Relaxed structures: SnGeO4

In SnGeO4, one Ge atom in 4 was replaced by Al, V or Hf. All runs used one cell of 24 atoms, in which the atoms and the lattice relaxed.

V substituting for Ge in SnGeO4 (Cmmm), 1 in 4, spin-polarized, relaxed in PBEsol (GPAW):
{"group": "Immm", "cell": {"a": 6.472, "b": 6.545, "c": 12.271}, "sites": [["Ge", "2b", 0, 0.5, 0.5], ["Ge", "4j", 0, 0.5, 0.251], ["O", "4e", 0.2064, 0, 0], ["O", "4f", 0.2068, 0, 0.5], ["O", "8l", 0, 0.3163, 0.3761], ["O", "8l", 0, 0.317, 0.1273], ["O", "8m", 0.207, 0, 0.2502], ["Sn", "4i", 0, 0, 0.1252], ["Sn", "4i", 0, 0, 0.3746], ["V", "2d", 0, 0.5, 0]]}

Hf substituting for Ge in SnGeO4 (Cmmm), 1 in 4, relaxed in PBEsol (GPAW):
{"group": "Immm", "cell": {"a": 6.578, "b": 6.605, "c": 12.362}, "sites": [["Ge", "2b", 0, 0.5, 0.5], ["Ge", "4j", 0, 0.5, 0.255], ["Hf", "2d", 0, 0.5, 0], ["O", "4e", 0.2029, 0, 0], ["O", "4f", 0.1932, 0, 0.5], ["O", "8l", 0, 0.3113, 0.136], ["O", "8l", 0, 0.3175, 0.3773], ["O", "8m", 0.2078, 0, 0.2505], ["Sn", "4i", 0, 0, 0.1273], ["Sn", "4i", 0, 0, 0.3734]]}
